Relaxed structures: K2SbNbO6

One point defect at a time was put into K2SbNbO6: O vacancy (site 5 of 5); K vacancy; Sb vacancy. The perfect cell has 40 atoms. Its lattice was held, and the atoms relaxed.

K2SbNbO6 (Pmm2), relaxed in r2SCAN:
{"group": "Pmm2", "cell": {"a": 3.978, "b": 7.931, "c": 4.009}, "sites": [["K", "2h", 0.5, 0.2511, 0.5178], ["Nb", "1a", 0, 0, 0.9997], ["O", "1a", 0, 0, 0.5323], ["O", "1b", 0, 0.5, 0.5226], ["O", "1c", 0.5, 0, 0.0323], ["O", "1d", 0.5, 0.5, 0.0216], ["O", "2g", 0, 0.2508, 0.0249], ["Sb", "1b", 0, 0.5, 0.0221]]}

A neutral O vacancy (site 5 of 5) in K2SbNbO6 (Pmm2), 40-atom cell, relaxed in r2SCAN:
{"group": "Fmm2", "cell": {"a": 15.862, "b": 15.912, "c": 8.018}, "sites": [["K", "8d", 0.1261, 0, 0.1088], ["K", "8d", 0.1262, 0, 0.613], ["K", "16e", 0.1249, 0.25, 0.6108], ["Nb", "16e", 0.2491, 0.1251, 0.8702], ["O", "4a", 0, 0, 0.8587], ["O", "8b", 0.25, 0.25, 0.3543], ["O", "8c", 0, 0.1227, 0.6106], ["O", "8c", 0, 0.1229, 0.1054], ["O", "8c", 0, 0.2488, 0.3587], ["O", "8d", 0.2486, 0, 0.8543], ["O", "16e", 0.1246, 0.1257, 0.8569], ["O", "16e", 0.1266, 0.1239, 0.3558], ["O", "16e", 0.25, 0.125, 0.6041], ["Sb", "8c", 0, 0.1248, 0.8583], ["Sb", "8c", 0, 0.125, 0.3582]]}

A neutral O vacancy (site 5 of 5) in K2SbNbO6 (Pmm2), 40-atom cell, relaxed in PBEsol:
{"group": "Fmm2", "cell": {"a": 15.858, "b": 15.916, "c": 8.01}, "sites": [["K", "8d", 0.1269, 0, 0.1084], ["K", "8d", 0.127, 0, 0.6135], ["K", "16e", 0.1255, 0.25, 0.6108], ["Nb", "16e", 0.2491, 0.1251, 0.8694], ["O", "4a", 0, 0, 0.8585], ["O", "8b", 0.25, 0.25, 0.3547], ["O", "8c", 0, 0.1215, 0.6101], ["O", "8c", 0, 0.1215, 0.1058], ["O", "8c", 0, 0.2491, 0.3587], ["O", "8d", 0.2485, 0, 0.8548], ["O", "16e", 0.1253, 0.1258, 0.8568], ["O", "16e", 0.1271, 0.1235, 0.3555], ["O", "16e", 0.2499, 0.1251, 0.6049], ["Sb", "8c", 0, 0.1246, 0.8582], ["Sb", "8c", 0, 0.1252, 0.3581]]}

A neutral K vacancy in K2SbNbO6 (Pmm2), 40-atom cell, spin-polarized, relaxed in r2SCAN:
39
Lattice="-8.0175 0 -0.0143 3.9946 0 7.938 -4.0088 7.9562 -0.0071" pbc="T T T"
K -5.942 1.989 1.904
K -1.936 1.989 1.883
O -7.926 3.98 1.895
O -3.909 3.984 1.903
K -9.952 5.966 1.881
K -5.943 5.968 1.888
O -7.918 7.951 1.896
O -3.917 7.954 1.903
O -3.886 1.989 3.839
O 0.038 1.989 3.849
O -5.928 4.008 3.84
O -9.937 7.927 3.833
Sb -3.94 0.014 3.882
Sb 0.098 0.015 3.889
Sb -7.92 3.963 3.875
Sb -3.94 3.964 3.882
O -1.92 3.987 3.886
O -7.937 5.967 3.878
O -3.928 5.967 3.885
O -5.929 7.948 3.879
K -5.952 5.954 5.847
O -7.911 7.944 5.847
K -1.941 1.989 5.851
O -3.902 3.991 5.854
O 0.07 3.993 5.86
K -1.943 5.98 5.854
O -3.939 7.941 5.852
Nb -4.038 0.017 7.815
Nb 0.001 0.013 7.825
Nb -4.038 3.961 7.815
O -1.885 3.982 7.846
Nb 0.001 3.965 7.825
O -3.898 5.962 7.839
O 0.111 5.973 7.846
O -5.894 7.952 7.839
O -3.867 1.989 7.864
O 0.086 1.989 7.869
O -5.905 3.994 7.853
O -1.896 7.94 7.86

A neutral K vacancy in K2SbNbO6 (Pmm2), 40-atom cell, spin-polarized, relaxed in PBEsol:
39
Lattice="-8.0095 0 -0.0143 3.9906 0 7.9359 -4.0048 7.9581 -0.0071" pbc="T T T"
K -5.936 1.99 1.893
K -1.933 1.99 1.872
O -7.921 3.985 1.887
O -3.902 3.989 1.894
K -9.942 5.967 1.872
K -5.937 5.97 1.879
O -7.907 7.948 1.887
O -3.916 7.952 1.894
O -3.871 1.99 3.823
O 0.026 1.99 3.832
O -5.922 4.015 3.826
O -9.927 7.922 3.819
Sb -3.935 0.013 3.883
Sb 0.097 0.014 3.891
Sb -7.913 3.965 3.876
Sb -3.935 3.966 3.883
O -1.918 3.994 3.887
O -7.929 5.968 3.881
O -3.924 5.969 3.889
O -5.923 7.943 3.88
K -1.94 1.99 5.861
O -3.898 3.989 5.862
O 0.071 3.991 5.868
K -5.945 5.956 5.857
K -1.94 5.981 5.864
O -7.903 7.948 5.855
O -3.934 7.946 5.861
Nb -4.026 0.016 7.819
Nb 0.008 0.012 7.828
Nb -4.026 3.963 7.819
O -1.89 3.984 7.846
Nb 0.008 3.967 7.828
O -3.896 5.964 7.836
O 0.108 5.974 7.843
O -5.895 7.954 7.839
O -3.866 1.99 7.865
O 0.082 1.99 7.87
O -5.905 3.996 7.851
O -1.9 7.941 7.858

A neutral Sb vacancy in K2SbNbO6 (Pmm2), 40-atom cell, spin-polarized, relaxed in r2SCAN:
{"group": "Fmm2", "cell": {"a": 15.862, "b": 15.912, "c": 8.018}, "sites": [["K", "16e", 0.1218, 0.1222, 0.9759], ["K", "16e", 0.1233, 0.1221, 0.4931], ["Nb", "8b", 0.25, 0.25, 0.2464], ["Nb", "8d", 0.2499, 0, 0.7316], ["O", "4a", 0, 0, 0.4789], ["O", "4a", 0, 0, 0.9921], ["O", "8b", 0.25, 0.25, 0.48], ["O", "8c", 0, 0.125, 0.2509], ["O", "8c", 0, 0.1301, 0.7268], ["O", "8c", 0, 0.2446, 0.9851], ["O", "8d", 0.1214, 0, 0.2186], ["O", "8d", 0.1349, 0, 0.7391], ["O", "8d", 0.2463, 0, 0.4802], ["O", "16e", 0.1241, 0.2463, 0.7331], ["O", "16e", 0.2453, 0.1265, 0.2293], ["Sb", "4a", 0, 0, 0.2348], ["Sb", "8c", 0, 0.2462, 0.235]]}
